Relaxed structures: B4N3P

In B4N3P, every B atom was replaced by Al or Ga. Each began in the structure of B4N3P, and the atoms and the lattice relaxed within its symmetry.

Ga4N3P (Imm2), unstable to distortion according to a learned potential, relaxed in PBE+D3(BJ) (VASP):
{"group": "Imm2", "cell": {"a": 3.482, "b": 10.226, "c": 6.118}, "sites": [["Ga", "2a", 0, 0, 0.1205], ["Ga", "2b", 0, 0.5, 0.1961], ["Ga", "4d", 0, 0.2503, 0.8382], ["N", "2a", 0, 0, 0.8252], ["N", "4d", 0, 0.2763, 0.1771], ["P", "2b", 0, 0.5, 0.8276]]}
